Relaxed structures: Co6HfZr2Si6

In Co6HfZr2Si6, a fraction x of the Zr atoms was replaced by Ti. Every composition used one cell of 15 atoms with 2 of these sites, and the atoms and the lattice relaxed.

Co6HfZr2Si6 (Fmmm), relaxed in PBEsol:
{"group": "Fmmm", "cell": {"a": 5.23, "b": 9.568, "c": 15.689}, "sites": [["Co", "8f", 0.25, 0.25, 0.25], ["Co", "16j", 0.25, 0.25, 0.083], ["Hf", "4a", 0, 0, 0], ["Si", "8h", 0, 0.1216, 0.5], ["Si", "16m", 0, 0.1222, 0.1665], ["Zr", "8i", 0, 0, 0.3333]]}

Co6HfZr2Si6 (Fmmm), relaxed in r2SCAN+rVV10:
{"group": "Fmmm", "cell": {"a": 5.238, "b": 9.566, "c": 15.715}, "sites": [["Co", "8f", 0.25, 0.25, 0.25], ["Co", "16j", 0.25, 0.25, 0.083], ["Hf", "4a", 0, 0, 0], ["Si", "8h", 0, 0.1219, 0.5], ["Si", "16m", 0, 0.1226, 0.1664], ["Zr", "8i", 0, 0, 0.3333]]}

Co6HfZrTiSi6 (Fmm2), relaxed in PBEsol:
{"group": "Fmm2", "cell": {"a": 5.192, "b": 9.557, "c": 15.564}, "sites": [["Co", "8b", 0.25, 0.25, 0.0841], ["Co", "8b", 0.25, 0.25, 0.249], ["Co", "8b", 0.25, 0.25, 0.417], ["Hf", "4a", 0, 0, 0.9992], ["Si", "8c", 0, 0.1202, 0.1665], ["Si", "8c", 0, 0.1212, 0.5016], ["Si", "8c", 0, 0.1218, 0.8319], ["Ti", "4a", 0, 0, 0.6667], ["Zr", "4a", 0, 0, 0.334]]}

Co6HfZrTiSi6 (Fmm2), relaxed in r2SCAN+rVV10:
{"group": "Fmm2", "cell": {"a": 5.199, "b": 9.55, "c": 15.585}, "sites": [["Co", "8b", 0.25, 0.25, 0.0841], ["Co", "8b", 0.25, 0.25, 0.2489], ["Co", "8b", 0.25, 0.25, 0.417], ["Hf", "4a", 0, 0, 0.9991], ["Si", "8c", 0, 0.1205, 0.1664], ["Si", "8c", 0, 0.1215, 0.5018], ["Si", "8c", 0, 0.1222, 0.8319], ["Ti", "4a", 0, 0, 0.6666], ["Zr", "4a", 0, 0, 0.3342]]}

Co6HfTi2Si6 (Fmmm), relaxed in PBEsol:
{"group": "Fmmm", "cell": {"a": 5.149, "b": 9.544, "c": 15.437}, "sites": [["Co", "8f", 0.25, 0.25, 0.25], ["Co", "16j", 0.25, 0.25, 0.0841], ["Hf", "4a", 0, 0, 0], ["Si", "8h", 0, 0.1208, 0.5], ["Si", "16m", 0, 0.1197, 0.1682], ["Ti", "8i", 0, 0, 0.3344]]}

Co6HfTi2Si6 (Fmmm), relaxed in r2SCAN+rVV10:
{"group": "Fmmm", "cell": {"a": 5.154, "b": 9.536, "c": 15.452}, "sites": [["Co", "8f", 0.25, 0.25, 0.25], ["Co", "16j", 0.25, 0.25, 0.0841], ["Hf", "4a", 0, 0, 0], ["Si", "8h", 0, 0.1211, 0.5], ["Si", "16m", 0, 0.12, 0.1682], ["Ti", "8i", 0, 0, 0.3348]]}
